Relaxed structures: HfRuPtSi2

Films of HfRuPtSi2 with (100) faces were cut to different thicknesses. Each has the bulk's composition, and bare surfaces. The in-plane lattice was held at the bulk's, and all atoms relaxed.

HfRuPtSi2 (I-4m2), relaxed in r2SCAN:
{"group": "I-4m2", "cell": {"a": 3.945, "c": 9.878}, "sites": [["Hf", "2a", 0, 0, 0], ["Pt", "2c", 0, 0.5, 0.25], ["Ru", "2d", 0, 0.5, 0.75], ["Si", "4e", 0, 0, 0.3849]]}

The (100) surface of HfRuPtSi2 (I-4m2), 3.9 Å film, relaxed in r2SCAN:
10
Lattice="3.9455 0 0 0 9.8777 0 0 0 14.9641" pbc="T T F"
Si 1.973 8.792 5.809
Ru 0 7.56 6.061
Si 1.973 1.341 6.67
Pt 0 2.482 7.019
Hf 1.973 4.519 7.33
Hf 0 9.457 7.634
Pt 1.973 7.421 7.945
Si 0 6.28 8.294
Ru 1.973 2.621 8.903
Si 0 3.853 9.155

The (100) surface of HfRuPtSi2 (I-4m2), 3.9 Å film, relaxed in PBEsol:
10
Lattice="3.9282 0 0 0 9.864 0 0 0 14.9641" pbc="T T F"
Si 1.964 8.742 5.85
Ru 0 7.507 6.142
Si 1.964 1.338 6.62
Pt 0 2.516 6.939
Hf 1.964 4.557 7.319
Hf 0 9.489 7.645
Pt 1.964 7.448 8.025
Si 0 6.27 8.344
Ru 1.964 2.575 8.822
Si 0 3.81 9.114

The (100) surface of HfRuPtSi2 (I-4m2), 5.9 Å film, relaxed in r2SCAN:
15
Lattice="3.9455 0 0 0 9.8777 0 0 0 16.9282" pbc="T T F"
Si 1.973 8.666 6.242
Si 1.973 1.198 6.326
Pt 0 2.441 6.518
Ru 0 7.435 6.532
Hf 1.973 4.952 6.928
Ru 1.973 2.329 8.464
Si 0 3.723 8.464
Si 0 6.147 8.464
Pt 1.973 7.653 8.464
Hf 0 9.786 8.464
Hf 1.973 4.952 10
Pt 0 2.441 10.41
Ru 0 7.435 10.396
Si 1.973 1.198 10.602
Si 1.973 8.666 10.686

The (100) surface of HfRuPtSi2 (I-4m2), 5.9 Å film, relaxed in PBEsol:
15
Lattice="3.9282 0 0 0 9.864 0 0 0 16.9282" pbc="T T F"
Si 1.964 8.646 6.239
Si 1.964 1.184 6.333
Pt 0 2.439 6.524
Ru 0 7.415 6.535
Hf 1.964 4.957 6.926
Ru 1.964 2.315 8.464
Si 0 3.726 8.464
Si 0 6.139 8.464
Pt 1.964 7.645 8.464
Hf 0 9.805 8.464
Hf 1.964 4.957 10.002
Pt 0 2.439 10.404
Ru 0 7.415 10.393
Si 1.964 1.184 10.595
Si 1.964 8.646 10.689

The (100) surface of HfRuPtSi2 (I-4m2), 7.9 Å film, relaxed in r2SCAN:
20
Lattice="3.9455 0 0 0 9.8777 0 0 0 18.8922" pbc="T T F"
Si 1.973 8.786 6.09
Ru 0 7.577 6.301
Si 1.973 1.356 6.411
Pt 0 2.522 6.668
Hf 1.973 4.576 6.944
Hf 0 9.746 7.995
Si 0 6.098 8.188
Pt 1.973 7.432 8.223
Ru 1.973 2.449 8.652
Si 0 3.784 8.716
Ru 0 7.388 10.24
Si 1.973 8.723 10.176
Si 1.973 1.159 10.704
Pt 0 2.494 10.669
Hf 1.973 4.807 10.897
Hf 0 9.515 11.948
Pt 1.973 7.461 12.224
Si 0 6.295 12.481
Ru 1.973 2.638 12.591
Si 0 3.847 12.802

The (100) surface of HfRuPtSi2 (I-4m2), 7.9 Å film, relaxed in PBEsol:
20
Lattice="3.9282 0 0 0 9.864 0 0 0 18.8922" pbc="T T F"
Si 1.964 8.74 6.153
Si 1.964 1.321 6.408
Ru 0 7.511 6.365
Pt 0 2.52 6.644
Hf 1.964 4.642 6.956
Hf 0 9.764 8.063
Si 0 6.09 8.269
Pt 1.964 7.432 8.276
Ru 1.964 2.447 8.608
Si 0 3.785 8.678
Si 1.964 8.717 10.214
Ru 0 7.379 10.285
Si 1.964 1.158 10.623
Pt 0 2.5 10.616
Hf 1.964 4.832 10.829
Hf 0 9.574 11.936
Pt 1.964 7.452 12.248
Ru 1.964 2.579 12.527
Si 0 6.253 12.485
Si 0 3.808 12.74
